Relaxed structures: Fe3GaN

In Fe3GaN, the spins of the Fe atoms were started parallel, alternating in sign from one plane of Fe to the next, or absent. The atoms, the lattice and the sizes of the moments relaxed in each state.

Fe3GaN (Pm-3m), spins ferromagnetic, relaxed in PBE (VASP):
{"group": "Pm-3m", "cell": {"a": 3.796}, "sites": [["Fe", "3c", 0, 0.5, 0.5], ["Ga", "1a", 0, 0, 0], ["N", "1b", 0.5, 0.5, 0.5]]}

Fe3GaN (started in Pm-3m), spins alternating (111) planes, relaxed in PBE (VASP):
{"group": "R-3m", "cell": {"a": 5.333, "c": 6.633}, "sites": [["Fe", "9e", 0, 0.5, 0], ["Ga", "3a", 0, 0, 0], ["N", "3b", 0, 0, 0.5]]}

Fe3GaN (Pm-3m), no spin, relaxed in PBE (VASP):
{"group": "Pm-3m", "cell": {"a": 3.727}, "sites": [["Fe", "3c", 0, 0.5, 0.5], ["Ga", "1a", 0, 0, 0], ["N", "1b", 0.5, 0.5, 0.5]]}
